Relaxed structures: In2Ga2Se3Te

In In2Ga2Se3Te, one Te atom in 4 was replaced by Sb, I or Bi. All runs used one cell of 32 atoms, in which the atoms and the lattice relaxed.

In2Ga2Se3Te (P3m1), relaxed in PBE+D3(BJ) (VASP):
{"group": "P3m1", "cell": {"a": 3.975, "c": 16.666}, "sites": [["Ga", "1a", 0, 0, 0.3357], ["Ga", "1c", "2/3", "1/3", 0.8249], ["In", "1a", 0, 0, 0.1782], ["In", "1c", "2/3", "1/3", 0.668], ["Se", "1a", 0, 0, 0.5887], ["Se", "1c", "2/3", "1/3", 0.0987], ["Se", "1c", "2/3", "1/3", 0.4012], ["Te", "1a", 0, 0, 0.9046]]}

Sb substituting for Te in In2Ga2Se3Te (P3m1), 1 in 4, spin-polarized, relaxed in PBE+D3(BJ) (VASP):
{"group": "P3m1", "cell": {"a": 7.952, "c": 16.512}, "sites": [["Ga", "1a", 0, 0, 0.6635], ["Ga", "1b", "1/3", "2/3", 0.1743], ["Ga", "3d", 0.3149, 0.1574, 0.1735], ["Ga", "3d", 0.5, 0.0001, 0.6639], ["In", "1a", 0, 0, 0.8226], ["In", "1b", "1/3", "2/3", 0.3328], ["In", "3d", 0.3324, 0.1662, 0.332], ["In", "3d", 0.5, 0, 0.8231], ["Sb", "1a", 0, 0, 0.083], ["Se", "1a", 0, 0, 0.4136], ["Se", "1b", "1/3", "2/3", 0.5983], ["Se", "1b", "1/3", "2/3", 0.9029], ["Se", "3d", 0.3329, 0.1664, 0.9028], ["Se", "3d", 0.3335, 0.1668, 0.5981], ["Se", "3d", 0.5003, 0.0005, 0.4123], ["Te", "3d", 0.5018, 0.0037, 0.0973]]}

I substituting for Te in In2Ga2Se3Te (P3m1), 1 in 4, relaxed in PBE+D3(BJ) (VASP):
{"group": "P3m1", "cell": {"a": 7.979, "c": 16.57}, "sites": [["Ga", "1a", 0, 0, 0.6625], ["Ga", "1b", "1/3", "2/3", 0.1732], ["Ga", "3d", 0.3654, 0.1827, 0.1768], ["Ga", "3d", 0.5001, 0.0003, 0.6628], ["I", "1a", 0, 0, 0.1017], ["In", "1a", 0, 0, 0.8214], ["In", "1b", "1/3", "2/3", 0.3319], ["In", "3d", 0.3374, 0.1687, 0.3358], ["In", "3d", 0.5003, 0.0005, 0.8219], ["Se", "1a", 0, 0, 0.411], ["Se", "1b", "1/3", "2/3", 0.5979], ["Se", "1b", "1/3", "2/3", 0.902], ["Se", "3d", 0.004, 0.502, 0.4142], ["Se", "3d", 0.3326, 0.1663, 0.9021], ["Se", "3d", 0.3333, 0.1666, 0.5977], ["Te", "3d", 0.0045, 0.5022, 0.0883]]}

Bi substituting for Te in In2Ga2Se3Te (P3m1), 1 in 4, spin-polarized, relaxed in PBE+D3(BJ) (VASP):
{"group": "P3m1", "cell": {"a": 7.931, "c": 16.665}, "sites": [["Bi", "1a", 0, 0, 0.0759], ["Ga", "1a", 0, 0, 0.6628], ["Ga", "1b", "1/3", "2/3", 0.1762], ["Ga", "3d", 0.0005, 0.5003, 0.6634], ["Ga", "3d", 0.3149, 0.1574, 0.1771], ["In", "1a", 0, 0, 0.8201], ["In", "1b", "1/3", "2/3", 0.3332], ["In", "3d", 0.0015, 0.5007, 0.8209], ["In", "3d", 0.332, 0.166, 0.3339], ["Se", "1a", 0, 0, 0.4152], ["Se", "1b", "1/3", "2/3", 0.5977], ["Se", "1b", "1/3", "2/3", 0.9016], ["Se", "3d", 0.0003, 0.5001, 0.4132], ["Se", "3d", 0.3336, 0.1668, 0.9001], ["Se", "3d", 0.3338, 0.1669, 0.598], ["Te", "3d", 0.502, 0.0039, 0.0992]]}
